Relaxed structures: GaAlO3

In GaAlO3, every Al atom was replaced by Sc, In or Lu. Each began in the structure of GaAlO3, and the atoms and the lattice relaxed within its symmetry.

GaAlO3 (R3m), relaxed in PBEsol (VASP):
{"group": "R3m", "cell": {"a": 3.076, "c": 17.543}, "sites": [["Al", "3a", 0, 0, 0.3064], ["Ga", "3a", 0, 0, 0.8066], ["O", "3a", 0, 0, 0.1958], ["O", "3a", 0, 0, 0.4159], ["O", "3a", 0, 0, 0.9724]]}

GaAlO3 (R3m), relaxed in LDA (GPAW):
{"group": "R3m", "cell": {"a": 3.062, "c": 17.431}, "sites": [["Al", "3a", 0, 0, 0.3063], ["Ga", "3a", 0, 0, 0.8065], ["O", "3a", 0, 0, 0.196], ["O", "3a", 0, 0, 0.4157], ["O", "3a", 0, 0, 0.9725]]}

GaAlO3 (R3m), relaxed in SCAN (VASP):
{"group": "R3m", "cell": {"a": 3.061, "c": 17.499}, "sites": [["Al", "3a", 0, 0, 0.6936], ["Ga", "3a", 0, 0, 0.1934], ["O", "3a", 0, 0, 0.0276], ["O", "3a", 0, 0, 0.5842], ["O", "3a", 0, 0, 0.8041]]}

GaScO3 (R3m), unstable to distortion according to a learned potential, relaxed in LDA (GPAW):
{"group": "R3m", "cell": {"a": 3.259, "c": 18.202}, "sites": [["Ga", "3a", 0, 0, 0.8075], ["O", "3a", 0, 0, 0.1899], ["O", "3a", 0, 0, 0.4218], ["O", "3a", 0, 0, 0.9705], ["Sc", "3a", 0, 0, 0.3073]]}

GaScO3 (R3m), unstable to distortion according to a learned potential, relaxed in SCAN (VASP):
{"group": "R3m", "cell": {"a": 3.298, "c": 18.426}, "sites": [["Ga", "3a", 0, 0, 0.8084], ["O", "3a", 0, 0, 0.1891], ["O", "3a", 0, 0, 0.4223], ["O", "3a", 0, 0, 0.9689], ["Sc", "3a", 0, 0, 0.3083]]}

GaInO3 (R3m), unstable to distortion according to a learned potential, relaxed in PBEsol (VASP):
{"group": "R3m", "cell": {"a": 3.335, "c": 18.912}, "sites": [["Ga", "3a", 0, 0, 0.1844], ["In", "3a", 0, 0, 0.6846], ["O", "3a", 0, 0, 0.0462], ["O", "3a", 0, 0, 0.5747], ["O", "3a", 0, 0, 0.8131]]}

GaInO3 (R3m), unstable to distortion according to a learned potential, relaxed in LDA (GPAW):
{"group": "R3m", "cell": {"a": 3.31, "c": 18.549}, "sites": [["Ga", "3a", 0, 0, 0.1849], ["In", "3a", 0, 0, 0.6859], ["O", "3a", 0, 0, 0.0453], ["O", "3a", 0, 0, 0.5746], ["O", "3a", 0, 0, 0.8123]]}

GaInO3 (R3m), unstable to distortion according to a learned potential, relaxed in SCAN (VASP):
{"group": "R3m", "cell": {"a": 3.333, "c": 18.83}, "sites": [["Ga", "3a", 0, 0, 0.8154], ["In", "3a", 0, 0, 0.3144], ["O", "3a", 0, 0, 0.187], ["O", "3a", 0, 0, 0.425], ["O", "3a", 0, 0, 0.9552]]}

GaLuO3 (R3m), unstable to distortion according to a learned potential, relaxed in LDA (GPAW):
{"group": "R3m", "cell": {"a": 3.362, "c": 18.731}, "sites": [["Ga", "3a", 0, 0, 0.8136], ["Lu", "3a", 0, 0, 0.3129], ["O", "3a", 0, 0, 0.187], ["O", "3a", 0, 0, 0.4258], ["O", "3a", 0, 0, 0.9577]]}

GaLuO3 (R3m), unstable to distortion according to a learned potential, relaxed in SCAN (VASP):
{"group": "R3m", "cell": {"a": 3.39, "c": 18.956}, "sites": [["Ga", "3a", 0, 0, 0.1866], ["Lu", "3a", 0, 0, 0.6873], ["O", "3a", 0, 0, 0.041], ["O", "3a", 0, 0, 0.5746], ["O", "3a", 0, 0, 0.8134]]}

GaScO3 (R3m), held on the lattice of GaAlO3, relaxed in PBEsol (VASP):
{"group": "R3m", "cell": {"a": 3.076, "c": 17.543}, "sites": [["Ga", "3a", 0, 0, 0.1861], ["O", "3a", 0, 0, 0.0441], ["O", "3a", 0, 0, 0.5768], ["O", "3a", 0, 0, 0.8094], ["Sc", "3a", 0, 0, 0.6866]]}

GaScO3 (R3m), held on the lattice of GaAlO3, relaxed in LDA (GPAW):
{"group": "R3m", "cell": {"a": 3.062, "c": 17.431}, "sites": [["Ga", "3a", 0, 0, 0.8125], ["O", "3a", 0, 0, 0.1916], ["O", "3a", 0, 0, 0.4224], ["O", "3a", 0, 0, 0.9582], ["Sc", "3a", 0, 0, 0.3122]]}

GaScO3 (R3m), held on the lattice of GaAlO3, relaxed in SCAN (VASP):
{"group": "R3m", "cell": {"a": 3.061, "c": 17.499}, "sites": [["Ga", "3a", 0, 0, 0.8142], ["O", "3a", 0, 0, 0.1905], ["O", "3a", 0, 0, 0.4233], ["O", "3a", 0, 0, 0.9556], ["Sc", "3a", 0, 0, 0.3134]]}
